Relaxed structures: Hf3Zr2S8Te2

In a sheet of Hf3Zr2S8Te2, one Zr atom in 4 (next to 6 S) was replaced by Ti or Nb. All runs used one cell of 30 atoms, in which the atoms and the in-plane lattice relaxed.

A sheet of Hf3Zr2S8Te2, relaxed in r2SCAN:
30
Lattice="16.2087 -0.0055 0 -0.858 7.4191 0 0 0 16.9815" pbc="T T F"
Te 2.139 0.248 6.471
Te 1.71 3.957 6.471
S 14.856 1.718 6.977
S 14.427 5.428 6.977
S 5.214 2.482 7.144
S 11.465 3.205 7.113
S 4.785 6.191 7.144
S 11.036 6.915 7.113
S 8.563 0.99 7.267
S 8.134 4.7 7.267
Hf 3.001 2.226 8.412
Hf 15.723 3.698 8.35
Hf 2.572 5.935 8.412
Hf 15.294 7.407 8.35
Zr 12.803 1.481 8.487
Zr 12.374 5.19 8.487
Zr 6.374 0.736 8.567
Hf 9.453 2.973 8.618
Zr 5.945 4.446 8.567
Hf 9.024 6.682 8.618
S 0.831 1.976 9.703
S 0.402 5.685 9.703
S 4.113 0.475 9.828
S 3.684 4.185 9.828
S 13.706 3.465 9.86
S 13.277 7.174 9.86
S 10.739 1.242 9.995
S 10.31 4.951 9.995
Te 7.257 2.719 10.518
Te 6.828 6.429 10.518

A sheet of Hf3Zr2S8Te2, relaxed in PBEsol:
30
Lattice="15.9616 0.014 0 -0.836 7.2244 0 0 0 16.9815" pbc="T T F"
Te 2.096 0.241 6.499
Te 1.678 3.853 6.499
S 14.654 1.693 6.995
S 14.236 5.305 6.995
S 5.087 2.419 7.092
S 11.315 3.138 7.06
S 4.669 6.031 7.092
S 10.897 6.75 7.06
S 8.428 0.973 7.177
S 8.01 4.585 7.177
Hf 15.467 3.618 8.424
Hf 15.049 7.23 8.424
Zr 6.285 0.726 8.494
Zr 12.605 1.456 8.49
Hf 2.961 2.171 8.477
Zr 5.867 4.338 8.494
Zr 12.187 5.069 8.49
Hf 2.543 5.784 8.477
Hf 9.327 2.908 8.55
Hf 8.909 6.52 8.55
S 0.832 1.927 9.79
S 0.414 5.539 9.79
S 4.106 0.474 9.876
S 13.48 3.388 9.919
S 3.688 4.086 9.876
S 13.062 7 9.919
S 10.551 1.22 9.982
S 10.133 4.832 9.982
Te 7.154 2.658 10.485
Te 6.736 6.27 10.485

Ti substituting for Zr (next to 6 S) in a sheet of Hf3Zr2S8Te2, 1 in 4, relaxed in r2SCAN:
30
Lattice="16.1151 0.0017 0 -0.8497 7.3471 0 0 0 16.9815" pbc="T T F"
Te 2.09 0.245 6.485
Te 1.664 3.912 6.485
S 14.682 1.697 7.029
S 14.347 5.382 6.989
S 5.17 2.458 7.125
S 11.475 3.119 7.118
S 4.735 6.132 7.128
S 11.035 6.929 7.119
S 8.523 0.985 7.224
S 8.115 4.661 7.227
Hf 16.005 0.002 8.399
Hf 2.973 2.206 8.431
Hf 15.583 3.65 8.399
Hf 2.542 5.877 8.441
Zr 6.352 0.734 8.544
Ti 12.735 1.472 8.489
Zr 5.934 4.409 8.533
Zr 12.304 5.145 8.487
Hf 9.456 2.94 8.573
Hf 9.027 6.643 8.573
S 0.821 1.957 9.745
S 0.379 5.627 9.743
S 4.102 0.474 9.843
S 3.686 4.149 9.841
S 10.765 1.245 9.946
S 13.569 3.36 9.857
S 13.129 7.172 9.858
S 10.252 4.907 9.985
Te 7.247 2.697 10.503
Te 6.824 6.375 10.503

Ti substituting for Zr (next to 6 S) in a sheet of Hf3Zr2S8Te2, 1 in 4, relaxed in PBEsol:
30
Lattice="15.8699 0.02 0 -0.8285 7.1588 0 0 0 16.9815" pbc="T T F"
Te 2.045 0.239 6.508
Te 1.629 3.812 6.509
S 14.481 1.673 7.041
S 14.156 5.263 6.999
S 8.388 0.969 7.139
S 5.051 2.398 7.083
S 11.328 3.051 7.069
S 7.984 4.549 7.149
S 4.63 5.976 7.086
S 10.899 6.77 7.069
Zr 6.264 0.724 8.484
Ti 12.535 1.448 8.489
Hf 2.93 2.152 8.488
Hf 9.328 2.878 8.51
Hf 15.329 3.572 8.465
Zr 5.853 4.304 8.481
Zr 12.119 5.027 8.488
Hf 2.512 5.731 8.493
Hf 8.912 6.484 8.51
Hf 14.912 7.176 8.465
S 0.82 1.909 9.827
S 0.394 5.487 9.819
S 4.09 0.472 9.886
S 10.582 1.223 9.935
S 13.34 3.284 9.907
S 3.681 4.053 9.885
S 12.911 7.004 9.907
S 10.079 4.792 9.978
Te 7.153 2.637 10.478
Te 6.741 6.224 10.477

Nb substituting for Zr (next to 6 S) in a sheet of Hf3Zr2S8Te2, 1 in 4, relaxed in r2SCAN:
30
Lattice="16.0906 0.0022 0 -0.8482 7.3335 0 0 0 16.9815" pbc="T T F"
Te 2.092 0.244 6.472
Te 1.667 3.906 6.472
S 14.675 1.697 6.981
S 14.311 5.371 6.967
S 5.168 2.457 7.123
S 11.433 3.125 7.092
S 4.737 6.122 7.125
S 10.996 6.899 7.093
S 8.523 0.985 7.235
S 8.106 4.652 7.237
Hf 2.972 2.202 8.425
Hf 15.568 3.652 8.377
Hf 2.543 5.867 8.429
Hf 15.141 7.332 8.377
Zr 6.341 0.735 8.549
Nb 12.71 1.469 8.492
Zr 5.923 4.404 8.547
Zr 12.284 5.136 8.488
Hf 9.429 2.939 8.594
Hf 9.001 6.62 8.594
S 0.808 1.952 9.731
S 0.377 5.618 9.73
S 4.092 0.473 9.845
S 3.673 4.14 9.844
S 13.572 3.372 9.884
S 13.134 7.144 9.884
S 10.733 1.24 9.994
S 10.25 4.9 10.007
Te 7.233 2.69 10.516
Te 6.81 6.363 10.517

Nb substituting for Zr (next to 6 S) in a sheet of Hf3Zr2S8Te2, 1 in 4, relaxed in PBEsol:
30
Lattice="15.8323 0.021 0 -0.826 7.1181 0 0 0 16.9815" pbc="T T F"
Te 2.047 0.236 6.473
Te 1.63 3.789 6.476
S 14.456 1.664 6.973
S 11.27 3.048 7.038
S 14.098 5.229 6.96
S 10.847 6.709 7.037
S 5.056 2.389 7.081
S 4.639 5.946 7.083
S 8.383 0.966 7.164
S 7.974 4.523 7.171
Hf 15.29 3.553 8.426
Hf 14.878 7.133 8.424
Zr 6.247 0.724 8.501
Nb 12.5 1.44 8.49
Hf 2.927 2.14 8.474
Hf 9.302 2.867 8.548
Zr 5.84 4.285 8.503
Zr 12.09 4.999 8.489
Hf 2.507 5.697 8.474
Hf 8.89 6.445 8.545
S 0.803 1.896 9.801
S 0.387 5.456 9.795
S 4.066 0.468 9.889
S 13.334 3.29 9.937
S 3.656 4.028 9.888
S 12.912 6.948 9.935
S 10.547 1.217 10.002
S 10.079 4.769 10.015
Te 7.135 2.622 10.517
Te 6.725 6.19 10.515
